Relaxed structures: ZrTa2C3

The amount of Sc in ZrTa2C3 was varied, by putting it in place of one Zr atom in cells of 36 and 24 atoms. In each cell the atoms and the lattice relaxed.

Sc substituting for Zr in ZrTa2C3 (C2/m), 16.7% Sc, relaxed in PBE (VASP):
36
Lattice="4.8236 -2.2788 -4.8083 4.82 -2.2788 4.8119 0.0097 -9.0946 0" pbc="T T T"
C 4.894 -9.107 -3.258
Ta 4.833 -6.812 -3.264
C 4.765 -4.547 -3.264
Ta 4.831 -2.296 -3.267
C 6.413 -11.339 -1.682
Zr 3.221 -9.107 -1.651
C 6.46 -6.864 -1.682
C 3.194 -6.787 -1.68
Zr 6.431 -4.554 -1.663
C 3.235 -2.317 -1.679
Ta 6.436 -9.101 -1.645
Ta 3.206 -4.543 -1.631
Ta 1.614 -6.823 -0.059
Ta 8.05 -6.825 -0.062
Sc 1.609 -2.275 -0.051
Ta 4.811 -2.283 -0.063
Zr 8.045 -11.38 -0.048
C 1.592 -9.07 -0.021
C 4.855 -9.136 -0.022
C 8.016 -9.067 -0.021
Zr 4.826 -6.823 -0.049
C 1.635 -4.576 -0.021
C 8.062 -4.591 -0.021
C 4.799 -4.517 -0.022
Ta 3.217 -9.112 1.545
Ta 3.209 -4.534 1.543
C 3.275 -2.283 1.546
C 6.375 -11.369 1.554
Ta 6.435 -9.101 1.555
C 3.156 -6.817 1.552
C 6.495 -6.834 1.554
Ta 6.43 -4.554 1.565
C 4.855 -9.137 3.13
C 4.804 -4.512 3.131
Zr 4.828 -6.817 3.16
Ta 4.832 -2.286 3.18

Sc substituting for Zr in ZrTa2C3 (C2/m), 25% Sc, relaxed in PBE (VASP):
24
Lattice="-3.2085 -4.536 -0.0012 4.8262 -2.2762 -4.8049 4.8225 -2.2762 4.8086" pbc="T T T"
C 1.677 -4.548 -3.256
C 4.769 -4.541 -3.263
Ta 4.836 -2.282 -3.264
C 3.196 -6.776 -1.679
Zr 6.435 -4.548 -1.668
C 3.237 -2.314 -1.676
Zr 0.006 -4.54 -1.642
Ta 3.207 -4.54 -1.631
Sc 1.61 -2.272 -0.05
Ta 4.808 -2.288 -0.06
Zr 4.83 -6.816 -0.049
C 1.637 -4.571 -0.022
C 8.067 -4.585 -0.022
C -1.626 -4.509 -0.023
C 4.802 -4.512 -0.023
Ta 0.005 -4.54 1.532
Ta 3.209 -4.538 1.542
C 3.276 -2.279 1.544
C 3.16 -6.809 1.551
Ta 6.434 -4.548 1.567
C 1.639 -4.581 3.127
C 4.807 -4.507 3.131
Ta 1.628 -6.816 3.175
Ta 3.235 -4.533 4.746
